Pt2Co4AlGa5 (I4/mmm)

This crystal was modelled from IrCo2Al3 (P4/mmm) by replacing 83.3% of the Al by Ga in an ordered pattern, then replacing Ir by Pt.

How was it computed?
The geometry is from r2SCAN (500 eV cutoff) under symmetry constraints. Values from the hybrid HSE06, PBEsol and the machine-learned potential SevenNet-l3i5 follow a separate relaxation.

Computing times, on virtual CPUs of a shared AMD EPYC server
Method | k-points | One run
r2SCAN | 8×8×8 | 80 s on 1 CPU
PBEsol | 8×8×8 | 47 s on 1 CPU
r2SCAN+rVV10 | 8×8×8 | 76 s on 1 CPU
HSE12s | 8×8×8 | 59 s on 16 CPUs
HSE06 | 8×8×8 | 69 s on 16 CPUs
SevenNet-l3i5 | n/a | under 1 s on 1 CPU
PBEsol+DMFT (w2dynamics) | 10×10×10 | not given
One run is the wall time to compute the 12-atom cell from scratch, at fixed geometry with those k-points, plus any analysis of its bands, orbitals and charges, which differs between methods. DMFT's k-points and times are for primitive cells, which can have fewer atoms, and one run covers its bands and all the iterations of its loop.

The properties listed below are for a state with no moment on Co. HSE06 tends to make a metal's bands too wide and its moments too large, so a GGA is often nearer to measurement. The density of states is a broadened average over interpolated bands, and can be 20% or more from the value at the Fermi level itself.

Where are the atoms?
The crystal is tetragonal (I4/mmm). Its primitive cell in POSCAR format:
Pt2Co4AlGa5
1.0
-2.7775 2.7775 0
-2.7775 -2.7775 0
2.7775 0 9.7728
Ga Al Co Pt
5 1 4 2
Direct
0.25 0.75 0.5
0.0965 0.5965 0.193
0.5971 0.0971 0.1942
0.4035 0.9035 0.807
0.9029 0.4029 0.8058
0.75 0.25 0.5
0.1735 0.1735 0.3469
0.6735 0.6735 0.3469
0.3265 0.3265 0.6531
0.8265 0.8265 0.6531
0 0 0
0.5 0.5 0

What does the calculation predict?
Property | Method and value
Formation energy (eV/atom) | r2SCAN gives −0.338, HSE06 gives −0.318, PBEsol gives −0.435, SevenNet-l3i5 gives −0.432
Volume per atom (Å³) | r2SCAN gives 12.57, HSE06 gives 12.51, PBEsol gives 12.48, SevenNet-l3i5 gives 12.94
Bulk modulus (GPa) | SevenNet-l3i5 gives 184
Density of states within 0.4 eV of E_F (states/eV per atom) | r2SCAN gives 0.35, HSE06 gives 0.21, PBEsol gives 0.41
Highest phonon at Γ (cm⁻¹) | r2SCAN gives 347, PBEsol gives 342, SevenNet-l3i5 gives 313

It has no band gap in r2SCAN. It has none in HSE12s or HSE06 either. Dynamical mean-field theory (PBEsol+DMFT in w2dynamics; U = 7.3 eV and J = 0.88 eV on Co d) describes the paramagnet at 600 K. Such results depend on U and J. The paramagnet is a Fermi liquid. It has a mass enhancement of 1.3 and no large unscreened d moment.

What is known of its stability?
At 0 K, r2SCAN finds it unstable, with imaginary vibration at the zone centre (down to 55i cm⁻¹).